Relaxed structures: MnPt3

In MnPt3, one Pt atom in 24 was replaced by Li, Mg or Si. All runs used one cell of 32 atoms, in which the atoms and the lattice relaxed.

Li substituting for Pt in MnPt3 (Pm-3m), 1 in 24, spin-polarized, relaxed in PBEsol:
{"group": "P4/mmm", "cell": {"a": 7.735, "c": 7.711}, "sites": [["Li", "1a", 0, 0, 0], ["Mn", "4j", 0.2499, 0.2499, 0], ["Mn", "4k", 0.2492, 0.2492, 0.5], ["Pt", "1b", 0, 0, 0.5], ["Pt", "1c", 0.5, 0.5, 0], ["Pt", "1d", 0.5, 0.5, 0.5], ["Pt", "2e", 0, 0.5, 0.5], ["Pt", "2f", 0, 0.5, 0], ["Pt", "8s", 0, 0.2467, 0.2457], ["Pt", "8t", 0.2489, 0.5, 0.2502]]}

Mg substituting for Pt in MnPt3 (Pm-3m), 1 in 24, spin-polarized, relaxed in PBEsol:
{"group": "P4/mmm", "cell": {"a": 7.758, "c": 7.731}, "sites": [["Mg", "1a", 0, 0, 0], ["Mn", "4j", 0.2544, 0.2544, 0], ["Mn", "4k", 0.249, 0.249, 0.5], ["Pt", "1b", 0, 0, 0.5], ["Pt", "1c", 0.5, 0.5, 0], ["Pt", "1d", 0.5, 0.5, 0.5], ["Pt", "2e", 0, 0.5, 0.5], ["Pt", "2f", 0, 0.5, 0], ["Pt", "8s", 0, 0.2485, 0.2468], ["Pt", "8t", 0.2491, 0.5, 0.251]]}

Si substituting for Pt in MnPt3 (Pm-3m), 1 in 24, spin-polarized, relaxed in PBEsol:
{"group": "P4/mmm", "cell": {"a": 7.773, "c": 7.662}, "sites": [["Mn", "4j", 0.2556, 0.2556, 0], ["Mn", "4k", 0.2482, 0.2482, 0.5], ["Pt", "1b", 0, 0, 0.5], ["Pt", "1c", 0.5, 0.5, 0], ["Pt", "1d", 0.5, 0.5, 0.5], ["Pt", "2e", 0, 0.5, 0.5], ["Pt", "2f", 0, 0.5, 0], ["Pt", "8s", 0, 0.2457, 0.2393], ["Pt", "8t", 0.2487, 0.5, 0.2514], ["Si", "1a", 0, 0, 0]]}
